Orthorhombic Zn2Pb3S3Se2 from first principles

This crystal was derived from Mg2Pb3S3Se2 (Imm2; itself made from PbS by substitution) by replacing Mg by Zn.

The geometry is from PBEsol (VASP, 450 eV cutoff) under symmetry constraints. Single-point runs followed with the hybrid HSE06 (VASP). Values from the machine-learned potential PET-OMat-S follow a separate relaxation.

Computing times, on virtual CPUs of a shared AMD EPYC server
Method | k-points | One run
PBEsol (VASP) | 8×8×8 | 2.9 min on 6 CPUs
HSE06 (VASP) | 4×4×4 | 48 min on 16 CPUs
PET-OMat-S | n/a | under 1 s on 1 CPU
One run is the wall time to compute the 10-atom cell from scratch, at fixed geometry with those k-points, plus any analysis of its bands, orbitals and charges, which differs between methods.

A machine-learned potential finds that this structure, once disturbed, distorts and gains at least 93 meV per atom. Spin-orbit coupling is left out of the properties listed below, though the crystal holds Pb. The formation energy's elemental references include the S8 molecule.

data_Zn2Pb3S3Se2
_symmetry_space_group_name_H-M 'Imm2'
_symmetry_Int_Tables_number 44
_cell_length_a 3.91
_cell_length_b 5.807
_cell_length_c 20.151
_cell_angle_alpha 90
_cell_angle_beta 90
_cell_angle_gamma 90
loop_
_atom_site_label
_atom_site_fract_x
_atom_site_fract_y
_atom_site_fract_z
Zn1 0 0 0.9979
Zn2 0 0 0.1984
S1 0 0.5 0.2064
S2 0.5 0 0.2733
S3 0 0.5 0.4248
Se1 0.5 0 0.4966
Se2 0.5 0 0.1015
Pb1 0 0 0.605
Pb2 0 0 0.8025
Pb3 0 0 0.3934

At 0 K, PET-OMat-S finds it unstable, with imaginary vibration at the zone centre (down to 123i cm⁻¹).

Property | Method and value
Band gap (eV) | PBEsol gives 0.05, HSE06 gives 0.60
Formation energy (eV/atom) | PBEsol gives −0.436, PET-OMat-S gives −0.440
Volume per atom (Å³) | PBEsol gives 22.87, PET-OMat-S gives 24.47